Relaxed structures: Co4NiSi5

In Co4NiSi5, one Ni atom in 4 was replaced by Cu, Ag or Pt. All runs used one cell of 40 atoms, in which the atoms and the lattice relaxed.

Co4NiSi5 (P4/m), spin-polarized, relaxed in r2SCAN:
{"group": "P4/m", "cell": {"a": 6.193, "c": 2.75}, "sites": [["Co", "4j", 0.096, 0.2998, 0], ["Ni", "1c", 0.5, 0.5, 0], ["Si", "1b", 0, 0, 0.5], ["Si", "4k", 0.2003, 0.6011, 0.5]]}

Cu substituting for Ni in Co4NiSi5 (P4/m), 1 in 4, spin-polarized, relaxed in r2SCAN (doubtful: the cells may differ in a second way, such as a distortion that only some of them made, so their differences needn't come from the stated change):
{"group": "I4/m", "cell": {"a": 8.942, "c": 10.587}, "sites": [["Co", "8h", 0.0774, 0.7015, 0.5], ["Co", "8h", 0.0781, 0.7027, 0], ["Co", "16i", 0.0768, 0.7024, 0.2495], ["Cu", "2a", 0, 0, 0], ["Ni", "2b", 0, 0, 0.5], ["Ni", "4e", 0, 0, 0.2488], ["Si", "8g", 0, 0.5, 0.125], ["Si", "16i", 0.1133, 0.2012, 0.375], ["Si", "16i", 0.1172, 0.2072, 0.1259]]}

Cu substituting for Ni in Co4NiSi5 (P4/m), 1 in 4, spin-polarized, relaxed in PBEsol:
{"group": "I4/m", "cell": {"a": 8.934, "c": 10.618}, "sites": [["Co", "8h", 0.0771, 0.7026, 0], ["Co", "8h", 0.0773, 0.7013, 0.5], ["Co", "16i", 0.0766, 0.7014, 0.2497], ["Cu", "2a", 0, 0, 0], ["Ni", "2b", 0, 0, 0.5], ["Ni", "4e", 0, 0, 0.2485], ["Si", "8g", 0, 0.5, 0.1247], ["Si", "16i", 0.113, 0.2005, 0.375], ["Si", "16i", 0.117, 0.206, 0.1262]]}

Ag substituting for Ni in Co4NiSi5 (P4/m), 1 in 4, spin-polarized, relaxed in r2SCAN (doubtful: the cells may differ in a second way, such as a distortion that only some of them made, so their differences needn't come from the stated change):
{"group": "I4/m", "cell": {"a": 9.039, "c": 10.561}, "sites": [["Ag", "2a", 0, 0, 0], ["Co", "8h", 0.072, 0.7028, 0.5], ["Co", "8h", 0.0742, 0.7023, 0], ["Co", "16i", 0.0713, 0.7034, 0.2485], ["Ni", "2b", 0, 0, 0.5], ["Ni", "4e", 0, 0, 0.2565], ["Si", "8g", 0, 0.5, 0.1247], ["Si", "16i", 0.1138, 0.1988, 0.3748], ["Si", "16i", 0.1255, 0.2168, 0.1276]]}

Ag substituting for Ni in Co4NiSi5 (P4/m), 1 in 4, spin-polarized, relaxed in PBEsol:
{"group": "I4/m", "cell": {"a": 9.022, "c": 10.585}, "sites": [["Ag", "2a", 0, 0, 0], ["Co", "8h", 0.0742, 0.7021, 0.5], ["Co", "8h", 0.0749, 0.702, 0], ["Co", "16i", 0.0722, 0.7021, 0.249], ["Ni", "2b", 0, 0, 0.5], ["Ni", "4e", 0, 0, 0.2556], ["Si", "8g", 0, 0.5, 0.1244], ["Si", "16i", 0.1129, 0.1985, 0.375], ["Si", "16i", 0.1241, 0.2146, 0.1282]]}

Pt substituting for Ni in Co4NiSi5 (P4/m), 1 in 4, spin-polarized, relaxed in r2SCAN (doubtful: the cells may differ in a second way, such as a distortion that only some of them made, so their differences needn't come from the stated change):
{"group": "I4/m", "cell": {"a": 8.914, "c": 10.809}, "sites": [["Co", "8h", 0.0962, 0.7003, 0.5], ["Co", "8h", 0.0984, 0.7003, 0], ["Co", "16i", 0.0783, 0.698, 0.2496], ["Ni", "2b", 0, 0, 0.5], ["Ni", "4e", 0, 0, 0.2527], ["Pt", "2a", 0, 0, 0], ["Si", "8g", 0, 0.5, 0.1227], ["Si", "16i", 0.1077, 0.2001, 0.3725], ["Si", "16i", 0.1147, 0.2084, 0.1331]]}

Pt substituting for Ni in Co4NiSi5 (P4/m), 1 in 4, spin-polarized, relaxed in PBEsol:
{"group": "I4/m", "cell": {"a": 8.978, "c": 10.622}, "sites": [["Co", "8h", 0.0778, 0.703, 0], ["Co", "8h", 0.0788, 0.7037, 0.5], ["Co", "16i", 0.074, 0.6999, 0.2495], ["Ni", "2b", 0, 0, 0.5], ["Ni", "4e", 0, 0, 0.2536], ["Pt", "2a", 0, 0, 0], ["Si", "8g", 0, 0.5, 0.123], ["Si", "16i", 0.1129, 0.2006, 0.3746], ["Si", "16i", 0.1202, 0.21, 0.1292]]}
